Relaxed structures: MoRhPt

One point defect at a time was put into MoRhPt: Pt vacancy; Rh-on-Pt antisite. The perfect cell has 27 atoms. Its lattice was held, and the atoms relaxed.

MoRhPt (I4mm), relaxed in PBEsol:
{"group": "I4mm", "cell": {"a": 2.735, "c": 11.63}, "sites": [["Mo", "2a", 0, 0, 0.0008], ["Pt", "2a", 0, 0, 0.3332], ["Rh", "2a", 0, 0, 0.657]]}

A neutral Pt vacancy in MoRhPt (I4mm), 27-atom cell, relaxed in r2SCAN:
{"group": "I4mm", "cell": {"a": 8.244, "c": 11.714}, "sites": [["Mo", "2a", 0, 0, 0.0026], ["Mo", "8c", 0.1667, 0.1667, 0.4998], ["Mo", "8d", 0, 0.3355, 0.0001], ["Pt", "8c", 0.1683, 0.1683, 0.8337], ["Pt", "8d", 0, 0.3254, 0.3339], ["Rh", "2a", 0, 0, 0.6585], ["Rh", "8c", 0.1678, 0.1678, 0.1564], ["Rh", "8d", 0, 0.333, 0.6572]]}

A neutral Pt vacancy in MoRhPt (I4mm), 27-atom cell, relaxed in PBEsol:
{"group": "I4mm", "cell": {"a": 8.204, "c": 11.63}, "sites": [["Mo", "2a", 0, 0, 0.0021], ["Mo", "8c", 0.1668, 0.1668, 0.4997], ["Mo", "8d", 0, 0.3351, 0.0001], ["Pt", "8c", 0.1682, 0.1682, 0.8333], ["Pt", "8d", 0, 0.3261, 0.3334], ["Rh", "2a", 0, 0, 0.6585], ["Rh", "8c", 0.1676, 0.1676, 0.1571], ["Rh", "8d", 0, 0.3331, 0.6577]]}

A neutral Rh-on-Pt antisite in MoRhPt (I4mm), 27-atom cell, relaxed in r2SCAN:
{"group": "I4mm", "cell": {"a": 8.244, "c": 11.714}, "sites": [["Mo", "2a", 0, 0, 0.0014], ["Mo", "8c", 0.1654, 0.1654, 0.4999], ["Mo", "8d", 0, 0.3338, 0.0007], ["Pt", "8c", 0.1668, 0.1668, 0.8335], ["Pt", "8d", 0, 0.3318, 0.3332], ["Rh", "2a", 0, 0, 0.3356], ["Rh", "2a", 0, 0, 0.6569], ["Rh", "8c", 0.1663, 0.1663, 0.1573], ["Rh", "8d", 0, 0.3336, 0.6567]]}

A neutral Rh-on-Pt antisite in MoRhPt (I4mm), 27-atom cell, relaxed in PBEsol:
{"group": "I4mm", "cell": {"a": 8.204, "c": 11.63}, "sites": [["Mo", "2a", 0, 0, 0.0011], ["Mo", "8c", 0.1655, 0.1655, 0.4999], ["Mo", "8d", 0, 0.3337, 0.0006], ["Pt", "8c", 0.1667, 0.1667, 0.8331], ["Pt", "8d", 0, 0.3319, 0.333], ["Rh", "2a", 0, 0, 0.3348], ["Rh", "2a", 0, 0, 0.6573], ["Rh", "8c", 0.1662, 0.1662, 0.1578], ["Rh", "8d", 0, 0.3335, 0.6571]]}
